Relaxed structures: Al2B4N3P3

One point defect at a time was put into Al2B4N3P3: N vacancy (next to 2 B); P vacancy (next to 4 B). The perfect cell has 48 atoms. Its lattice was held, and the atoms relaxed.

A neutral P vacancy (next to 4 B) in Al2B4N3P3 (C222), 48-atom cell, relaxed in r2SCAN:
{"group": "C2", "cell": {"a": 9.276, "b": 13.435, "c": 9.018, "beta": 119.08}, "sites": [["Al", "4c", 0.0602, 0.4967, 0.6568], ["Al", "4c", 0.0637, 0.9972, 0.9074], ["Al", "4c", 0.0732, 0.9971, 0.4103], ["Al", "4c", 0.0787, 0.5105, 0.1638], ["B", "4c", 0.1266, 0.3245, 0.9139], ["B", "4c", 0.1269, 0.8259, 0.6619], ["B", "4c", 0.1284, 0.6757, 0.9646], ["B", "4c", 0.1303, 0.6768, 0.4723], ["B", "4c", 0.1307, 0.1755, 0.215], ["B", "4c", 0.1312, 0.8216, 0.1595], ["B", "4c", 0.138, 0.1706, 0.7467], ["B", "4c", 0.1425, 0.3287, 0.3924], ["N", "2a", 0, 0.6176, 0], ["N", "2a", 0, 0.8829, 0], ["N", "2b", 0, 0.6132, 0.5], ["N", "2b", 0, 0.8866, 0.5], ["N", "4c", 0.0017, 0.1171, 0.2503], ["N", "4c", 0.0039, 0.3818, 0.2508], ["N", "4c", 0.2476, 0.2503, 0.8789], ["N", "4c", 0.249, 0.7494, 0.6301], ["P", "2a", 0, 0.2494, 0], ["P", "4c", 0.0021, 0.75, 0.2521], ["P", "4c", 0.2318, 0.1057, 0.6168], ["P", "4c", 0.2343, 0.3971, 0.6134], ["P", "4c", 0.2497, 0.4076, 0.1261], ["P", "4c", 0.2498, 0.5903, 0.8735]]}

A neutral P vacancy (next to 4 B) in Al2B4N3P3 (C222), 48-atom cell, relaxed in PBEsol:
{"group": "C2", "cell": {"a": 9.21, "b": 13.398, "c": 9.033, "beta": 119.37}, "sites": [["Al", "4c", 0.0588, 0.997, 0.1557], ["Al", "4c", 0.06, 0.4973, 0.405], ["Al", "4c", 0.0711, 0.4967, 0.9099], ["Al", "4c", 0.0755, 0.0101, 0.6625], ["B", "4c", 0.1275, 0.8247, 0.4134], ["B", "4c", 0.1278, 0.3253, 0.1608], ["B", "4c", 0.1295, 0.1762, 0.467], ["B", "4c", 0.1306, 0.1767, 0.9734], ["B", "4c", 0.1315, 0.6756, 0.7164], ["B", "4c", 0.1316, 0.3216, 0.6586], ["B", "4c", 0.1379, 0.671, 0.2466], ["B", "4c", 0.1425, 0.8285, 0.8927], ["N", "2a", 0, 0.114, 0], ["N", "2a", 0, 0.385, 0], ["N", "2b", 0, 0.119, 0.5], ["N", "2b", 0, 0.382, 0.5], ["N", "4c", 0.0028, 0.6178, 0.7512], ["N", "4c", 0.0034, 0.8817, 0.7502], ["N", "4c", 0.2474, 0.7508, 0.3785], ["N", "4c", 0.2489, 0.249, 0.1298], ["P", "2b", 0, 0.7495, 0.5], ["P", "4c", 0.0018, 0.2498, 0.7518], ["P", "4c", 0.2323, 0.606, 0.117], ["P", "4c", 0.2349, 0.8964, 0.1141], ["P", "4c", 0.2499, 0.4072, 0.3734], ["P", "4c", 0.2499, 0.0909, 0.3747]]}
